Relaxed structures: Ga4SnSiO10

One point defect at a time was put into Ga4SnSiO10: O vacancy (site 4 of 6); F interstitial. The perfect cell has 48 atoms. Its lattice was held, and the atoms relaxed.

A neutral O vacancy (site 4 of 6) in Ga4SnSiO10 (Amm2), 48-atom cell, relaxed in PBEsol:
47
Lattice="5.4554 -4.9124 0 -5.4554 -4.9124 0 0 0 -9.8415" pbc="T T T"
Ga -0.068 -8.49 -9.074
Ga -1.751 -3.578 -9.074
Ga 1.818 -3.698 -9.036
O 1.818 -7.953 -8.909
O -1.911 -7.955 -8.71
O 0.092 -3.043 -8.71
O -1.858 -5.457 -8.551
O 0.039 -0.545 -8.551
O 1.818 -5.516 -8.462
O 0.001 -7.218 -7.43
Si 1.818 -6.899 -7.42
O -1.819 -2.305 -7.43
Si -1.822 -6.695 -7.349
Si 0.003 -1.782 -7.349
O 1.818 -2.111 -7.222
O -3.637 -3.348 -6.215
O -1.653 -5.505 -6.131
O -0.166 -0.593 -6.131
O -1.789 -7.959 -5.971
O -0.03 -3.047 -5.971
Ga 0.011 -8.557 -5.665
Ga -1.83 -3.645 -5.665
Ga 1.818 -3.268 -5.59
Ga 1.818 -6.036 -5.05
Ga -1.71 -6.247 -4.385
Ga -0.109 -1.334 -4.385
O 0.154 -6.869 -4.328
O -1.973 -1.957 -4.328
O 1.818 -1.833 -4.284
O 1.818 -4.422 -4.049
O -0.013 -9.371 -3.892
O -1.806 -4.458 -3.892
O -1.799 -7.188 -2.582
O -0.019 -2.275 -2.582
Sn 0.034 -8 -2.457
Sn 1.818 -3.152 -2.479
Sn -1.853 -3.088 -2.457
O 1.818 -7.22 -2.14
O -0.094 -9.35 -0.99
O 1.818 -4.488 -0.959
O -1.724 -4.437 -0.99
O 1.818 -1.91 -0.736
O -0.106 -6.854 -0.566
O -1.712 -1.941 -0.566
Ga 1.818 -6.315 -0.412
Ga -1.859 -6.197 -0.446
Ga 0.041 -1.285 -0.446
